Relaxed structures: Ba2CoPtN

Hydrostatic pressure was applied to Ba2CoPtN. The atoms and the lattice relaxed at each pressure.

Ba2CoPtN (P4/mmm), spin-polarized, unstable to distortion according to a learned potential, relaxed in PBEsol:
{"group": "P4/mmm", "cell": {"a": 5.598, "c": 3.482}, "sites": [["Ba", "2e", 0, 0.5, 0.5], ["Co", "1a", 0, 0, 0], ["N", "1b", 0, 0, 0.5], ["Pt", "1c", 0.5, 0.5, 0]]}

Ba2CoPtN (P4/mmm), spin-polarized, unstable to distortion according to a learned potential, relaxed in r2SCAN:
{"group": "P4/mmm", "cell": {"a": 5.683, "c": 3.561}, "sites": [["Ba", "2e", 0, 0.5, 0.5], ["Co", "1a", 0, 0, 0], ["N", "1b", 0, 0, 0.5], ["Pt", "1c", 0.5, 0.5, 0]]}

Ba2CoPtN (P4/mmm), spin-polarized, unstable to distortion according to a learned potential, relaxed in HISS:
{"group": "P4/mmm", "cell": {"a": 5.659, "c": 3.648}, "sites": [["Ba", "2e", 0, 0.5, 0.5], ["Co", "1a", 0, 0, 0], ["N", "1b", 0, 0, 0.5], ["Pt", "1c", 0.5, 0.5, 0]]}

Ba2CoPtN (P4/mmm), spin-polarized, unstable to distortion according to a learned potential, relaxed in HSE06:
{"group": "P4/mmm", "cell": {"a": 5.668, "c": 3.631}, "sites": [["Ba", "2e", 0, 0.5, 0.5], ["Co", "1a", 0, 0, 0], ["N", "1b", 0, 0, 0.5], ["Pt", "1c", 0.5, 0.5, 0]]}

Ba2CoPtN (P4/mmm), at 2 GPa, spin-polarized, relaxed in PBEsol:
{"group": "P4/mmm", "cell": {"a": 5.538, "c": 3.464}, "sites": [["Ba", "2e", 0, 0.5, 0.5], ["Co", "1a", 0, 0, 0], ["N", "1b", 0, 0, 0.5], ["Pt", "1c", 0.5, 0.5, 0]]}

Ba2CoPtN (P4/mmm), at 2 GPa, spin-polarized, relaxed in r2SCAN:
{"group": "P4/mmm", "cell": {"a": 5.62, "c": 3.539}, "sites": [["Ba", "2e", 0, 0.5, 0.5], ["Co", "1a", 0, 0, 0], ["N", "1b", 0, 0, 0.5], ["Pt", "1c", 0.5, 0.5, 0]]}

Ba2CoPtN (P4/mmm), at 2 GPa, spin-polarized, relaxed in HISS:
{"group": "P4/mmm", "cell": {"a": 5.597, "c": 3.622}, "sites": [["Ba", "2e", 0, 0.5, 0.5], ["Co", "1a", 0, 0, 0], ["N", "1b", 0, 0, 0.5], ["Pt", "1c", 0.5, 0.5, 0]]}

Ba2CoPtN (P4/mmm), at 2 GPa, spin-polarized, relaxed in HSE06:
{"group": "P4/mmm", "cell": {"a": 5.603, "c": 3.605}, "sites": [["Ba", "2e", 0, 0.5, 0.5], ["Co", "1a", 0, 0, 0], ["N", "1b", 0, 0, 0.5], ["Pt", "1c", 0.5, 0.5, 0]]}

Ba2CoPtN (P4/mmm), at 4 GPa, spin-polarized, relaxed in PBEsol:
{"group": "P4/mmm", "cell": {"a": 5.485, "c": 3.449}, "sites": [["Ba", "2e", 0, 0.5, 0.5], ["Co", "1a", 0, 0, 0], ["N", "1b", 0, 0, 0.5], ["Pt", "1c", 0.5, 0.5, 0]]}

Ba2CoPtN (P4/mmm), at 4 GPa, spin-polarized, relaxed in HISS:
{"group": "P4/mmm", "cell": {"a": 5.543, "c": 3.599}, "sites": [["Ba", "2e", 0, 0.5, 0.5], ["Co", "1a", 0, 0, 0], ["N", "1b", 0, 0, 0.5], ["Pt", "1c", 0.5, 0.5, 0]]}

Ba2CoPtN (P4/mmm), at 4 GPa, spin-polarized, relaxed in HSE06:
{"group": "P4/mmm", "cell": {"a": 5.546, "c": 3.582}, "sites": [["Ba", "2e", 0, 0.5, 0.5], ["Co", "1a", 0, 0, 0], ["N", "1b", 0, 0, 0.5], ["Pt", "1c", 0.5, 0.5, 0]]}

Ba2CoPtN (P4/mmm), at 6 GPa, spin-polarized, relaxed in PBEsol:
{"group": "P4/mmm", "cell": {"a": 5.437, "c": 3.435}, "sites": [["Ba", "2e", 0, 0.5, 0.5], ["Co", "1a", 0, 0, 0], ["N", "1b", 0, 0, 0.5], ["Pt", "1c", 0.5, 0.5, 0]]}

Ba2CoPtN (P4/mmm), at 6 GPa, spin-polarized, relaxed in r2SCAN:
{"group": "P4/mmm", "cell": {"a": 5.516, "c": 3.501}, "sites": [["Ba", "2e", 0, 0.5, 0.5], ["Co", "1a", 0, 0, 0], ["N", "1b", 0, 0, 0.5], ["Pt", "1c", 0.5, 0.5, 0]]}

Ba2CoPtN (P4/mmm), at 6 GPa, spin-polarized, relaxed in HISS:
{"group": "P4/mmm", "cell": {"a": 5.494, "c": 3.578}, "sites": [["Ba", "2e", 0, 0.5, 0.5], ["Co", "1a", 0, 0, 0], ["N", "1b", 0, 0, 0.5], ["Pt", "1c", 0.5, 0.5, 0]]}

Ba2CoPtN (P4/mmm), at 6 GPa, spin-polarized, relaxed in HSE06:
{"group": "P4/mmm", "cell": {"a": 5.496, "c": 3.561}, "sites": [["Ba", "2e", 0, 0.5, 0.5], ["Co", "1a", 0, 0, 0], ["N", "1b", 0, 0, 0.5], ["Pt", "1c", 0.5, 0.5, 0]]}
